Relaxed structures: Sc2HfTe4

Biaxial strain was applied to Sc2HfTe4 in the (001) plane. Positive strain is tensile. Indices refer to the conventional cell of the ordered crystal (Cmmm). The atoms and the rest of the lattice relaxed, so that the only stress is the imposed one.

Sc2HfTe4 (Cmmm), relaxed in BEEF-vdW (VASP):
{"group": "Cmmm", "cell": {"a": 8.442, "b": 11.593, "c": 4.071}, "sites": [["Hf", "2c", 0, 0.5, 0.5], ["Sc", "4e", 0.25, 0.25, 0], ["Te", "4g", 0.2485, 0, 0], ["Te", "4j", 0, 0.2435, 0.5]]}

Sc2HfTe4 (Cmmm), relaxed in rev-vdW-DF2 (CP2K):
{"group": "Cmmm", "cell": {"a": 8.357, "b": 11.506, "c": 4.049}, "sites": [["Hf", "2c", 0, 0.5, 0.5], ["Sc", "4e", 0.25, 0.25, 0], ["Te", "4g", 0.2467, 0, 0], ["Te", "4j", 0, 0.2429, 0.5]]}

Sc2HfTe4 (Cmmm), -1% biaxial strain in the (001) plane, relaxed in r2SCAN (our DFT code):
{"group": "Cmmm", "cell": {"a": 8.303, "b": 11.434, "c": 4.085}, "sites": [["Hf", "2c", 0, 0.5, 0.5], ["Sc", "4e", 0.25, 0.25, 0], ["Te", "4g", 0.2486, 0, 0], ["Te", "4j", 0, 0.2429, 0.5]]}

Sc2HfTe4 (Cmmm), -1% biaxial strain in the (001) plane, relaxed in PBEsol (our DFT code):
{"group": "Cmmm", "cell": {"a": 8.18, "b": 11.238, "c": 4.005}, "sites": [["Hf", "2c", 0, 0.5, 0.5], ["Sc", "4e", 0.25, 0.25, 0], ["Te", "4g", 0.2431, 0, 0], ["Te", "4j", 0, 0.2394, 0.5]]}

Sc2HfTe4 (Cmmm), -1% biaxial strain in the (001) plane, relaxed in BEEF-vdW (VASP):
{"group": "Cmmm", "cell": {"a": 8.357, "b": 11.478, "c": 4.094}, "sites": [["Hf", "2c", 0, 0.5, 0.5], ["Sc", "4e", 0.25, 0.25, 0], ["Te", "4g", 0.2473, 0, 0], ["Te", "4j", 0, 0.2418, 0.5]]}

Sc2HfTe4 (Cmmm), +1% biaxial strain in the (001) plane, relaxed in r2SCAN (our DFT code):
{"group": "Cmmm", "cell": {"a": 8.47, "b": 11.665, "c": 4.041}, "sites": [["Hf", "2c", 0, 0.5, 0.5], ["Sc", "4e", 0.25, 0.25, 0], ["Te", "4g", 0.2488, 0.5, 0], ["Te", "4j", 0, 0.2462, 0.5]]}

Sc2HfTe4 (Cmmm), +1% biaxial strain in the (001) plane, relaxed in PBEsol (our DFT code):
{"group": "Cmmm", "cell": {"a": 8.345, "b": 11.465, "c": 3.96}, "sites": [["Hf", "2c", 0, 0.5, 0.5], ["Sc", "4e", 0.25, 0.25, 0], ["Te", "4g", 0.2457, 0, 0], ["Te", "4j", 0, 0.2427, 0.5]]}

Sc2HfTe4 (Cmmm), +1% biaxial strain in the (001) plane, relaxed in BEEF-vdW (VASP):
{"group": "Cmmm", "cell": {"a": 8.526, "b": 11.71, "c": 4.05}, "sites": [["Hf", "2c", 0, 0.5, 0.5], ["Sc", "4e", 0.25, 0.25, 0], ["Te", "4g", 0.2499, 0, 0], ["Te", "4j", 0, 0.2451, 0.5]]}

Sc2HfTe4 (Cmmm), +2% biaxial strain in the (001) plane, relaxed in r2SCAN (our DFT code):
{"group": "Cmmm", "cell": {"a": 8.554, "b": 11.781, "c": 4.022}, "sites": [["Hf", "2c", 0, 0.5, 0.5], ["Sc", "4e", 0.25, 0.25, 0], ["Te", "4g", 0.2474, 0.5, 0], ["Te", "4j", 0, 0.2478, 0.5]]}

Sc2HfTe4 (Cmmm), +2% biaxial strain in the (001) plane, relaxed in PBEsol (our DFT code):
{"group": "Cmmm", "cell": {"a": 8.428, "b": 11.579, "c": 3.939}, "sites": [["Hf", "2c", 0, 0.5, 0.5], ["Sc", "4e", 0.25, 0.25, 0], ["Te", "4g", 0.2472, 0, 0], ["Te", "4j", 0, 0.2443, 0.5]]}

Sc2HfTe4 (Cmmm), +2% biaxial strain in the (001) plane, relaxed in BEEF-vdW (VASP):
{"group": "Cmmm", "cell": {"a": 8.61, "b": 11.826, "c": 4.03}, "sites": [["Hf", "2c", 0, 0.5, 0.5], ["Sc", "4e", 0.25, 0.25, 0], ["Te", "4g", 0.2487, 0.5, 0], ["Te", "4j", 0, 0.2468, 0.5]]}

Sc2HfTe4 (Cmmm), +2% biaxial strain in the (001) plane, relaxed in HSE06 (our DFT code):
{"group": "Cmmm", "cell": {"a": 8.524, "b": 11.708, "c": 3.992}, "sites": [["Hf", "2c", 0, 0.5, 0.5], ["Sc", "4e", 0.25, 0.25, 0], ["Te", "4g", 0.2491, 0.5, 0], ["Te", "4j", 0, 0.2464, 0.5]]}

Sc2HfTe4 (Cmmm), +2% biaxial strain in the (001) plane, relaxed in rev-vdW-DF2 (CP2K):
{"group": "Cmmm", "cell": {"a": 8.524, "b": 11.736, "c": 4.006}, "sites": [["Hf", "2c", 0, 0.5, 0.5], ["Sc", "4e", 0.25, 0.25, 0], ["Te", "4g", 0.2492, 0, 0], ["Te", "4j", 0, 0.2461, 0.5]]}

Sc2HfTe4 (Cmmm), +2% biaxial strain in the (001) plane, other dimensions held, relaxed in r2SCAN (our DFT code):
{"group": "Cmmm", "cell": {"a": 8.554, "b": 11.781, "c": 4.063}, "sites": [["Hf", "2c", 0, 0.5, 0.5], ["Sc", "4e", 0.25, 0.25, 0], ["Te", "4g", 0.2462, 0.5, 0], ["Te", "4j", 0, 0.2479, 0.5]]}

Sc2HfTe4 (Cmmm), +2% biaxial strain in the (001) plane, other dimensions held, relaxed in PBEsol (our DFT code):
{"group": "Cmmm", "cell": {"a": 8.428, "b": 11.579, "c": 3.982}, "sites": [["Hf", "2c", 0, 0.5, 0.5], ["Sc", "4e", 0.25, 0.25, 0], ["Te", "4g", 0.2485, 0, 0], ["Te", "4j", 0, 0.2445, 0.5]]}

Sc2HfTe4 (Cmmm), +2% biaxial strain in the (001) plane, other dimensions held, relaxed in BEEF-vdW (VASP):
{"group": "Cmmm", "cell": {"a": 8.61, "b": 11.826, "c": 4.071}, "sites": [["Hf", "2c", 0, 0.5, 0.5], ["Sc", "4e", 0.25, 0.25, 0], ["Te", "4g", 0.2475, 0.5, 0], ["Te", "4j", 0, 0.2469, 0.5]]}
